Relaxed structures: ZrAg

Films of ZrAg with (100) faces were cut to different thicknesses. Each has the bulk's composition, and bare surfaces. The in-plane lattice was held at the bulk's, and all atoms relaxed.

The (100) surface of ZrAg (P4/nmm), 3.4 Å film, relaxed in PBEsol (GPAW):
4
Lattice="3.4441 0 0 0 6.5132 0 0 0 14.7226" pbc="T T F"
Zr 0 5.796 6.459
Ag 0 2.367 6.73
Ag 1.722 4.146 7.992
Zr 1.722 0.717 8.264

The (100) surface of ZrAg (P4/nmm), 5.2 Å film, relaxed in PBEsol (GPAW):
6
Lattice="3.4441 0 0 0 6.5132 0 0 0 16.4453" pbc="T T F"
Ag 0 2.461 6.536
Zr 0 5.658 6.624
Zr 1.722 0.912 8.223
Ag 1.722 3.967 8.223
Zr 0 5.658 9.821
Ag 0 2.461 9.909

The (100) surface of ZrAg (P4/nmm), 6.9 Å film, relaxed in PBEsol (GPAW):
8
Lattice="3.4441 0 0 0 6.5132 0 0 0 18.1679" pbc="T T F"
Ag 0 2.411 6.491
Zr 0 5.69 6.63
Ag 1.722 3.963 8.125
Zr 1.722 0.97 8.255
Zr 0 5.544 9.913
Ag 0 2.55 10.043
Zr 1.722 0.823 11.538
Ag 1.722 4.102 11.677

The (100) surface of ZrAg (P4/nmm), 8.6 Å film, relaxed in PBEsol (GPAW):
10
Lattice="3.4441 0 0 0 6.5132 0 0 0 19.8905" pbc="T T F"
Ag 0 2.417 6.524
Zr 0 5.698 6.593
Ag 1.722 3.99 8.121
Zr 1.722 0.926 8.244
Ag 0 2.554 9.945
Zr 0 5.529 9.945
Zr 1.722 0.926 11.647
Ag 1.722 3.99 11.769
Zr 0 5.698 13.298
Ag 0 2.417 13.367
